Relaxed structures: In2Al3P4Sb

In In2Al3P4Sb, every P atom was replaced by N or As. Each began in the structure of In2Al3P4Sb, and the atoms and the lattice relaxed within its symmetry.

In2Al3N4Sb (Cm), relaxed in PBEsol:
{"group": "Cm", "cell": {"a": 11.162, "b": 3.434, "c": 8.647, "beta": 117.59}, "sites": [["Al", "2a", 0.2085, 0, 0.8038], ["Al", "2a", 0.2291, 0.5, 0.0905], ["Al", "2a", 0.4868, 0.5, 0.0063], ["In", "2a", 0.1487, 0.5, 0.4105], ["In", "2a", 0.4297, 0, 0.6692], ["N", "2a", 0.0422, 0, 0.8212], ["N", "2a", 0.067, 0.5, 0.1071], ["N", "2a", 0.2155, 0, 0.5917], ["N", "2a", 0.2918, 0.5, 0.9203], ["Sb", "2a", 0.3805, 0, 0.3293]]}

In2Al3As4Sb (Cm), relaxed in r2SCAN:
{"group": "Cm", "cell": {"a": 13.853, "b": 4.205, "c": 10.28, "beta": 119.17}, "sites": [["Al", "2a", 0.2047, 0, 0.8077], ["Al", "2a", 0.284, 0.5, 0.1715], ["Al", "2a", 0.4986, 0.5, 0.0019], ["As", "2a", 0.0158, 0, 0.7745], ["As", "2a", 0.0938, 0.5, 0.1337], ["As", "2a", 0.2022, 0, 0.5674], ["As", "2a", 0.3007, 0.5, 0.942], ["In", "2a", 0.1071, 0.5, 0.3998], ["In", "2a", 0.407, 0, 0.6182], ["Sb", "2a", 0.3862, 0, 0.3334]]}

In2Al3As4Sb (Cm), relaxed in PBEsol:
{"group": "Cm", "cell": {"a": 13.825, "b": 4.199, "c": 10.249, "beta": 119.26}, "sites": [["Al", "2a", 0.0014, 0, 0.9976], ["Al", "2a", 0.2159, 0, 0.8286], ["Al", "2a", 0.2954, 0.5, 0.1924], ["As", "2a", 0.1994, 0, 0.0586], ["As", "2a", 0.2979, 0.5, 0.4334], ["As", "2a", 0.4062, 0, 0.866], ["As", "2a", 0.4844, 0.5, 0.2256], ["In", "2a", 0.093, 0.5, 0.3816], ["In", "2a", 0.3929, 0, 0.6003], ["Sb", "2a", 0.1135, 0.5, 0.6661]]}

In2Al3As4Sb (Cm), held on the lattice of In2Al3P4Sb, relaxed in r2SCAN:
{"group": "Cm", "cell": {"a": 13.44, "b": 4.091, "c": 9.99, "beta": 119.04}, "sites": [["Al", "2a", 0.205, 0, 0.8084], ["Al", "2a", 0.2836, 0.5, 0.1701], ["Al", "2a", 0.4983, 0.5, 0.0033], ["As", "2a", 0.0164, 0, 0.776], ["As", "2a", 0.093, 0.5, 0.1328], ["As", "2a", 0.2018, 0, 0.5675], ["As", "2a", 0.3005, 0.5, 0.9405], ["In", "2a", 0.1078, 0.5, 0.3994], ["In", "2a", 0.4077, 0, 0.6187], ["Sb", "2a", 0.3859, 0, 0.3332]]}

In2Al3As4Sb (Cm), held on the lattice of In2Al3P4Sb, relaxed in PBEsol:
{"group": "Cm", "cell": {"a": 13.401, "b": 4.081, "c": 9.95, "beta": 119.14}, "sites": [["Al", "2a", 0.2049, 0, 0.8083], ["Al", "2a", 0.2838, 0.5, 0.1698], ["Al", "2a", 0.4984, 0.5, 0.0041], ["As", "2a", 0.0163, 0, 0.7762], ["As", "2a", 0.0931, 0.5, 0.133], ["As", "2a", 0.2016, 0, 0.5668], ["As", "2a", 0.3004, 0.5, 0.9396], ["In", "2a", 0.1078, 0.5, 0.3992], ["In", "2a", 0.4077, 0, 0.6192], ["Sb", "2a", 0.3861, 0, 0.3338]]}
